Relaxed structures: Y4BiAsO4

A uniaxial stress strained Y4BiAsO4 along [010]. Positive strain is tensile. Indices refer to the conventional cell of the ordered crystal (C2/m). On the tetragonal axes of the simpler crystal in which As and Bi aren't told apart, [010] is of the type <100>. The atoms and the rest of the lattice relaxed, so that the only stress is the imposed one.

Y4BiAsO4 (C2/m), relaxed in MS2 (VASP):
{"group": "C2/m", "cell": {"a": 13.544, "b": 3.835, "c": 7.577, "beta": 105.47}, "sites": [["As", "2a", 0, 0, 0], ["Bi", "2c", 0, 0, 0.5], ["O", "4i", 0.2465, 0, 0.8755], ["O", "4i", 0.2481, 0.5, 0.6264], ["Y", "4i", 0.1616, 0.5, 0.839], ["Y", "4i", 0.1669, 0.5, 0.3303]]}

Y4BiAsO4 (C2/m), relaxed in vdW-DF (SIESTA):
{"group": "C2/m", "cell": {"a": 13.836, "b": 3.901, "c": 7.761, "beta": 105.36}, "sites": [["As", "2a", 0, 0, 0], ["Bi", "2c", 0, 0, 0.5], ["O", "4i", 0.2473, 0, 0.8757], ["O", "4i", 0.2481, 0.5, 0.6263], ["Y", "4i", 0.1625, 0.5, 0.8395], ["Y", "4i", 0.1675, 0.5, 0.3313]]}

Y4BiAsO4 (C2/m), -1.5% uniaxial strain along [010], relaxed in PBEsol (VASP):
{"group": "C2/m", "cell": {"a": 13.518, "b": 3.752, "c": 7.604, "beta": 105.69}, "sites": [["As", "2a", 0, 0, 0], ["Bi", "2c", 0, 0, 0.5], ["O", "4i", 0.2466, 0.5, 0.6254], ["O", "4i", 0.2483, 0, 0.8761], ["Y", "4i", 0.1612, 0.5, 0.8382], ["Y", "4i", 0.1662, 0.5, 0.3297]]}

Y4BiAsO4 (C2/m), -1.5% uniaxial strain along [010], relaxed in vdW-DF (SIESTA):
{"group": "C2/m", "cell": {"a": 13.87, "b": 3.843, "c": 7.823, "beta": 105.52}, "sites": [["As", "2a", 0, 0, 0], ["Bi", "2c", 0, 0, 0.5], ["O", "4i", 0.2468, 0.5, 0.6255], ["O", "4i", 0.2489, 0, 0.8763], ["Y", "4i", 0.1623, 0.5, 0.8391], ["Y", "4i", 0.1671, 0.5, 0.331]]}

Y4BiAsO4 (C2/m), -3% uniaxial strain along [010], relaxed in PBEsol (VASP):
{"group": "C2/m", "cell": {"a": 13.554, "b": 3.695, "c": 7.672, "beta": 105.85}, "sites": [["As", "2a", 0, 0, 0], ["Bi", "2c", 0, 0, 0.5], ["O", "4i", 0.2452, 0.5, 0.6245], ["O", "4i", 0.2497, 0.5, 0.1232], ["Y", "4i", 0.1611, 0.5, 0.8376], ["Y", "4i", 0.1657, 0.5, 0.3296]]}

Y4BiAsO4 (C2/m), -3% uniaxial strain along [010], relaxed in vdW-DF (SIESTA):
{"group": "C2/m", "cell": {"a": 13.908, "b": 3.784, "c": 7.888, "beta": 105.71}, "sites": [["As", "2a", 0, 0, 0], ["Bi", "2c", 0, 0, 0.5], ["O", "4i", 0.2455, 0.5, 0.6248], ["O", "4i", 0.2495, 0.5, 0.1231], ["Y", "4i", 0.1621, 0.5, 0.8385], ["Y", "4i", 0.1667, 0.5, 0.3306]]}

Y4BiAsO4 (C2/m), -4.5% uniaxial strain along [010], relaxed in PBEsol (VASP):
{"group": "C2/m", "cell": {"a": 13.595, "b": 3.638, "c": 7.739, "beta": 106.03}, "sites": [["As", "2a", 0, 0, 0], ["Bi", "2c", 0, 0, 0.5], ["O", "4i", 0.2438, 0.5, 0.6236], ["O", "4i", 0.2477, 0.5, 0.1224], ["Y", "4i", 0.1611, 0.5, 0.8369], ["Y", "4i", 0.1653, 0.5, 0.3295]]}

Y4BiAsO4 (C2/m), -4.5% uniaxial strain along [010], relaxed in MS2 (VASP):
{"group": "C2/m", "cell": {"a": 13.661, "b": 3.663, "c": 7.789, "beta": 106.1}, "sites": [["As", "2a", 0, 0, 0], ["Bi", "2c", 0, 0, 0.5], ["O", "4i", 0.2442, 0.5, 0.6238], ["O", "4i", 0.2478, 0.5, 0.1224], ["Y", "4i", 0.1616, 0.5, 0.8367], ["Y", "4i", 0.1656, 0.5, 0.3297]]}

Y4BiAsO4 (C2/m), -4.5% uniaxial strain along [010], relaxed in vdW-DF (SIESTA):
{"group": "C2/m", "cell": {"a": 13.95, "b": 3.725, "c": 7.95, "beta": 105.91}, "sites": [["As", "2a", 0, 0, 0], ["Bi", "2c", 0, 0, 0.5], ["O", "4i", 0.2444, 0.5, 0.6239], ["O", "4i", 0.2477, 0.5, 0.1224], ["Y", "4i", 0.1621, 0.5, 0.8377], ["Y", "4i", 0.1662, 0.5, 0.3303]]}

Y4BiAsO4 (C2/m), -4.5% uniaxial strain along [010], other dimensions held, relaxed in PBEsol (VASP):
{"group": "C2/m", "cell": {"a": 13.481, "b": 3.638, "c": 7.542, "beta": 105.56}, "sites": [["As", "2a", 0, 0, 0], ["Bi", "2c", 0, 0, 0.5], ["O", "4i", 0.2448, 0.5, 0.6244], ["O", "4i", 0.25, 0.5, 0.1231], ["Y", "4i", 0.1592, 0.5, 0.8372], ["Y", "4i", 0.1641, 0.5, 0.3286]]}

Y4BiAsO4 (C2/m), -4.5% uniaxial strain along [010], other dimensions held, relaxed in vdW-DF (SIESTA):
{"group": "C2/m", "cell": {"a": 13.834, "b": 3.725, "c": 7.76, "beta": 105.32}, "sites": [["As", "2a", 0, 0, 0], ["Bi", "2c", 0, 0, 0.5], ["O", "4i", 0.245, 0.5, 0.6245], ["O", "4i", 0.2496, 0.5, 0.1231], ["Y", "4i", 0.1604, 0.5, 0.8384], ["Y", "4i", 0.1652, 0.5, 0.3302]]}
